Eu2Y4FeCu (Pmc21)

The starting structure is that of Y6CoNi (Pmc21), with the Y on one of its sites replaced by Eu, Co replaced by Fe, and Ni replaced by Cu.

Method
VASP relaxed the atoms and the lattice in PBE+U, with PBE PAW potentials (Fe_pv, Cu, Y_sv, Eu), a 520 eV cutoff, Gaussian smearing of 0.1 eV, U = 6 eV on Eu f and 3×4×4 k-points along the computed cell's own vectors. The spins are collinear and spin–orbit coupling is left out, so no moment has an orbital part. An atom's moment is the part within a sphere round it, so the atoms' moments needn't add up to the cell's. In a test, such moments on V to Ni lay typically 0.2 to 0.4 μB from measured ordered moments. In a test, a search of spin orders like the one below ended with antiparallel spins for three in four known antiferromagnets, and with parallel ones for seven in eight ferromagnets.

Computing times, on virtual CPUs of a shared Intel Xeon server
Method | k-points | Work | Runs | Total CPU time
PBE+U (VASP) | 3×4×4 | 1 cell of 16 atoms, relaxed | 5 | 74 h
A total includes any relaxation, mostly from another method's geometry, and further runs for band edges, spin states, other properties or references, whose cells and meshes can differ.

The PBE+U formation energy is against the pure elements, each relaxed by the same method, and has no fitted corrections. In a test on known compounds, such values lay typically 0.05 eV per atom from measured enthalpies, and over 0.18 in one case of ten.

Results
Net spin moment of the 16-atom cell: PBE+U gives 29.38 μB
Formation energy: PBE+U gives 0.057 eV/atom
Volume: PBE+U gives 28.93 Å³ per atom

In PBE+U the state given has antiparallel spins that don't cancel, and no gap or one of under 0.1 eV. Its spins started with sizes of 3 μB on Fe and 7 μB on Eu. The crystal was first relaxed from a start with the spin of Eu opposed to those of the 3d metals, and two other patterns of signs were then tried at that geometry. The first state is the one given. The nearest other had antiparallel spins that cancel, and lay 2 meV per atom of Eu or Fe above it. So small a difference leaves the true order open. The relaxation kept the symmetry of the atoms and their starting spins. Any distortions of under 0.02 Å were then averaged out.

As the formation energy is positive, the crystal is unstable against its elements in this method.

Structure
The crystal is orthorhombic, Pmc21 (No. 26), with a = 9.863 Å, b = 6.502 Å, c = 7.217 Å. These and the sites are of the conventional cell, and the computed one has 16 atoms.

Element | Site | Position | Spin moment in PBE+U (μB)
Fe | 2a | 0, 0.2066, 0.3862 | −1.16
Cu | 2b | 1/2, 0.7116, 0.1178 | 0.01
Y | 4c | 0.1704, 0.0679, 0.6758 | 0.18
Y | 2a | 0, 0.3885, 0.0435 | 0.23
Y | 2b | 1/2, 0.1008, 0.9637 | 0.09
Eu | 4c | 0.3040, 0.4172, 0.3186 | 6.80